Relaxed structures: SnSb2Te4

Hydrostatic pressure was applied to SnSb2Te4. The atoms and the lattice relaxed at each pressure.

SnSb2Te4 (R-3m), at 1.5 GPa, relaxed in r2SCAN+rVV10 (VASP):
{"group": "R-3m", "cell": {"a": 4.303, "c": 41.149}, "sites": [["Sb", "6c", 0, 0, 0.4263], ["Sn", "3a", 0, 0, 0], ["Te", "6c", 0, 0, 0.1335], ["Te", "6c", 0, 0, 0.2879]]}

SnSb2Te4 (R-3m), at 1.5 GPa, relaxed in rev-vdW-DF2 (VASP):
{"group": "R-3m", "cell": {"a": 4.326, "c": 40.76}, "sites": [["Sb", "6c", 0, 0, 0.4275], ["Sn", "3a", 0, 0, 0], ["Te", "6c", 0, 0, 0.1356], ["Te", "6c", 0, 0, 0.2871]]}

SnSb2Te4 (R-3m), at 3 GPa, relaxed in r2SCAN+rVV10 (VASP):
{"group": "R-3m", "cell": {"a": 4.269, "c": 40.561}, "sites": [["Sb", "6c", 0, 0, 0.4269], ["Sn", "3a", 0, 0, 0], ["Te", "6c", 0, 0, 0.1348], ["Te", "6c", 0, 0, 0.2876]]}

SnSb2Te4 (R-3m), at 3 GPa, relaxed in rev-vdW-DF2 (VASP):
{"group": "R-3m", "cell": {"a": 4.287, "c": 40.325}, "sites": [["Sb", "6c", 0, 0, 0.4278], ["Sn", "3a", 0, 0, 0], ["Te", "6c", 0, 0, 0.1364], ["Te", "6c", 0, 0, 0.287]]}

SnSb2Te4 (R-3m), at 4.5 GPa, relaxed in r2SCAN+rVV10 (VASP):
{"group": "R-3m", "cell": {"a": 4.236, "c": 40.129}, "sites": [["Sb", "6c", 0, 0, 0.4273], ["Sn", "3a", 0, 0, 0], ["Te", "6c", 0, 0, 0.1357], ["Te", "6c", 0, 0, 0.2875]]}

SnSb2Te4 (R-3m), at 4.5 GPa, relaxed in rev-vdW-DF2 (VASP):
{"group": "R-3m", "cell": {"a": 4.25, "c": 40.0}, "sites": [["Sb", "6c", 0, 0, 0.4279], ["Sn", "3a", 0, 0, 0], ["Te", "6c", 0, 0, 0.137], ["Te", "6c", 0, 0, 0.287]]}

SnSb2Te4 (R-3m), at 6 GPa, relaxed in r2SCAN+rVV10 (VASP):
{"group": "R-3m", "cell": {"a": 4.206, "c": 39.806}, "sites": [["Sb", "6c", 0, 0, 0.4275], ["Sn", "3a", 0, 0, 0], ["Te", "6c", 0, 0, 0.1364], ["Te", "6c", 0, 0, 0.2874]]}

SnSb2Te4 (R-3m), at 6 GPa, relaxed in rev-vdW-DF2 (VASP):
{"group": "R-3m", "cell": {"a": 4.216, "c": 39.742}, "sites": [["Sb", "6c", 0, 0, 0.428], ["Sn", "3a", 0, 0, 0], ["Te", "6c", 0, 0, 0.1374], ["Te", "6c", 0, 0, 0.287]]}
